Relaxed structures: PtPF

In PtPF at 2 GPa, every P atom was replaced by N, As or Sb. Each began in the structure of PtPF, and the atoms and the lattice relaxed at 2 GPa within its symmetry.

PtPF (P3m1), at 2 GPa, relaxed in rev-vdW-DF2 (VASP):
{"group": "P3m1", "cell": {"a": 3.33, "c": 4.802}, "sites": [["F", "1c", "2/3", "1/3", 0.2755], ["P", "1a", 0, 0, 0.7289], ["Pt", "1b", "1/3", "2/3", 0.9956]]}

PtPF (P3m1), at 2 GPa, relaxed in optB88-vdW (CP2K):
{"group": "P3m1", "cell": {"a": 3.36, "c": 4.818}, "sites": [["F", "1c", "2/3", "1/3", 0.2724], ["P", "1a", 0, 0, 0.7313], ["Pt", "1b", "1/3", "2/3", 0.9962]]}

PtNF (P3m1), at 2 GPa, relaxed in rev-vdW-DF2 (VASP):
{"group": "P3m1", "cell": {"a": 3.062, "c": 4.496}, "sites": [["F", "1c", "2/3", "1/3", 0.2719], ["N", "1a", 0, 0, 0.7538], ["Pt", "1b", "1/3", "2/3", 0.9743]]}

PtAsF (P3m1), at 2 GPa, relaxed in rev-vdW-DF2 (VASP):
{"group": "P3m1", "cell": {"a": 3.433, "c": 4.764}, "sites": [["As", "1a", 0, 0, 0.7109], ["F", "1c", "2/3", "1/3", 0.2865], ["Pt", "1b", "1/3", "2/3", 0.0026]]}

PtSbF (P3m1), at 2 GPa, relaxed in rev-vdW-DF2 (VASP):
{"group": "P3m1", "cell": {"a": 3.71, "c": 4.514}, "sites": [["F", "1c", "2/3", "1/3", 0.2985], ["Pt", "1b", "1/3", "2/3", 0.0139], ["Sb", "1a", 0, 0, 0.6877]]}

PtSbF (P3m1), at 2 GPa, relaxed in optB88-vdW (CP2K):
{"group": "P3m1", "cell": {"a": 3.756, "c": 4.594}, "sites": [["F", "1c", "2/3", "1/3", 0.2884], ["Pt", "1b", "1/3", "2/3", 0.0165], ["Sb", "1a", 0, 0, 0.6951]]}
